Computed properties of Ir4Pt2CoNiSi8 (Cm)

Ir4Pt2CoNiSi8 was modelled from Ir2PtNiSi4 (Pm; itself made from NiSi by substitution) by replacing 50% of the Ni by Co in an ordered pattern.

VASP relaxed the cell in PBEsol, with PBE PAW potentials (Si, Co, Ni, Ir, Pt), a 450 eV cutoff, Gaussian smearing of 0.1 eV. A copy was also relaxed with the machine-learned potential SevenNet-l3i5.

Computing times, on virtual CPUs of a shared server
Method | k-points | One run
PBEsol (VASP) | 6×6×6 | 2.8 min on 6 CPUs
r2SCAN (VASP) | 6×6×6 | 5 min on 16 CPUs
SevenNet-l3i5 | n/a | under 1 s on 1 CPU
One run is the wall time to compute the 16-atom cell from scratch, at fixed geometry with those k-points, plus any analysis of its bands, orbitals and charges, which differs between methods.

The density of states is a broadened average over interpolated bands, and can be 20% or more from the value at the Fermi level itself. The properties listed below are for a state with no moment on Co or Ni.

The crystal is monoclinic (Cm). Its primitive cell in extended XYZ format, in Å:
16
Lattice="-3.4072 -5.3513 -0.0163 -3.4072 5.3513 0.0163 3.4072 0.0171 -6.0461" pbc="T T T"
Si -1.694 -0.955 -3.564
Si -1.713 4.396 -3.548
Si 0 0.945 -2.693
Si -3.407 1.035 -2.519
Si 1.714 1.724 -5.558
Si -1.714 1.724 -5.558
Si -3.407 -1.662 -0.342
Si -3.407 3.545 -0.484
Co 0 0.031 -4.789
Ni -3.407 0.03 -4.792
Ir 0 2.731 -4.289
Ir 0 -2.668 -4.215
Ir -1.835 -2.679 -1.843
Ir -1.572 2.672 -1.827
Pt -1.66 -0.015 -1.158
Pt -5.154 -0.015 -1.158

Property | PBEsol | SevenNet-l3i5
Formation energy (eV/atom) | −0.729 | −0.645
Volume per atom (Å³) | 13.78 | 14.18
Density of states within 0.4 eV of E_F (states/eV per atom) | 0.22 | n/a

It has no band gap in PBEsol.

At 0 K, SevenNet-l3i5 finds a vibration that is very soft or unstable. Its PBEsol energy of mixing from Ir2PtNiSi4 and Ir2PtCoSi4 in the Pm structure is −8 meV/atom.